Relaxed structures: AuSnSb

In AuSnSb, a fraction x of the Au atoms was replaced by Cu. Every composition used one cell of 12 atoms with 4 of these sites, and the atoms and the lattice relaxed.

CuAu3Sn4Sb4 (P-43m), relaxed in PBEsol (our DFT code):
{"group": "P-43m", "cell": {"a": 6.67}, "sites": [["Au", "3c", 0, 0.5, 0.5], ["Cu", "1a", 0, 0, 0], ["Sb", "4e", 0.2442, 0.2442, 0.7558], ["Sn", "4e", 0.2461, 0.2461, 0.2461]]}

CuAu3Sn4Sb4 (P-43m), relaxed in AM05 (VASP):
{"group": "P-43m", "cell": {"a": 6.665}, "sites": [["Au", "3c", 0, 0.5, 0.5], ["Cu", "1a", 0, 0, 0], ["Sb", "4e", 0.2445, 0.2445, 0.7555], ["Sn", "4e", 0.2462, 0.2462, 0.2462]]}

CuAu3Sn4Sb4 (P-43m), relaxed in HSE06 (our DFT code):
{"group": "P-43m", "cell": {"a": 6.729}, "sites": [["Au", "3c", 0, 0.5, 0.5], ["Cu", "1a", 0, 0, 0], ["Sb", "4e", 0.2457, 0.2457, 0.7543], ["Sn", "4e", 0.2463, 0.2463, 0.2463]]}

CuAuSn2Sb2 (P-4m2), relaxed in r2SCAN (our DFT code):
{"group": "P-4m2", "cell": {"a": 4.683, "c": 6.738}, "sites": [["Au", "1a", 0, 0, 0], ["Cu", "1c", 0.5, 0.5, 0.5], ["Sb", "2g", 0, 0.5, 0.2635], ["Sn", "2g", 0, 0.5, 0.7412]]}

CuAuSn2Sb2 (P-4m2), relaxed in PBEsol (our DFT code):
{"group": "P-4m2", "cell": {"a": 4.646, "c": 6.673}, "sites": [["Au", "1a", 0, 0, 0], ["Cu", "1c", 0.5, 0.5, 0.5], ["Sb", "2g", 0, 0.5, 0.2623], ["Sn", "2g", 0, 0.5, 0.7414]]}

CuAuSn2Sb2 (P-4m2), relaxed in AM05 (VASP):
{"group": "P-4m2", "cell": {"a": 4.645, "c": 6.667}, "sites": [["Au", "1a", 0, 0, 0], ["Cu", "1c", 0.5, 0.5, 0.5], ["Sb", "2g", 0, 0.5, 0.2618], ["Sn", "2g", 0, 0.5, 0.7418]]}

CuAuSn2Sb2 (P-4m2), relaxed in HSE06 (our DFT code):
{"group": "P-4m2", "cell": {"a": 4.696, "c": 6.727}, "sites": [["Au", "1a", 0, 0, 0], ["Cu", "1c", 0.5, 0.5, 0.5], ["Sb", "2g", 0, 0.5, 0.2599], ["Sn", "2g", 0, 0.5, 0.7421]]}

Cu3AuSn4Sb4 (P-43m), relaxed in PBEsol (our DFT code):
{"group": "P-43m", "cell": {"a": 6.535}, "sites": [["Au", "1b", 0.5, 0.5, 0.5], ["Cu", "3d", 0, 0, 0.5], ["Sb", "4e", 0.2438, 0.2438, 0.2438], ["Sn", "4e", 0.2455, 0.2455, 0.7545]]}

Cu3AuSn4Sb4 (P-43m), relaxed in AM05 (VASP):
{"group": "P-43m", "cell": {"a": 6.535}, "sites": [["Au", "1b", 0.5, 0.5, 0.5], ["Cu", "3d", 0, 0, 0.5], ["Sb", "4e", 0.2441, 0.2441, 0.2441], ["Sn", "4e", 0.2457, 0.2457, 0.7543]]}

Cu3AuSn4Sb4 (P-43m), relaxed in HSE06 (our DFT code):
{"group": "P-43m", "cell": {"a": 6.607}, "sites": [["Au", "1b", 0.5, 0.5, 0.5], ["Cu", "3d", 0, 0, 0.5], ["Sb", "4e", 0.2446, 0.2446, 0.2446], ["Sn", "4e", 0.2458, 0.2458, 0.7542]]}

CuSnSb (F-43m), relaxed in AM05 (VASP):
{"group": "F-43m", "cell": {"a": 6.463}, "sites": [["Cu", "4a", 0, 0, 0], ["Sb", "4d", 0.25, 0.25, 0.75], ["Sn", "4c", 0.25, 0.25, 0.25]]}
